Relaxed structures: HfSnS2Se2

In HfSnS2Se2, every Hf atom was replaced by Ti or Zr. Each began in the structure of HfSnS2Se2, and the atoms and the lattice relaxed within its symmetry.

TiSnS2Se2 (Pm), held on the lattice of HfSnS2Se2, relaxed in PBE+D3(BJ) (VASP):
{"group": "Pm", "cell": {"a": 5.984, "b": 3.668, "c": 6.542, "beta": 90.88}, "sites": [["S", "1a", 0.7631, 0, 0.3226], ["S", "1b", 0.7622, 0.5, 0.8384], ["Se", "1a", 0.2541, 0, 0.7063], ["Se", "1b", 0.2466, 0.5, 0.1427], ["Sn", "1b", 0.0188, 0.5, 0.4892], ["Ti", "1a", 0.9553, 0, 0.0008]]}
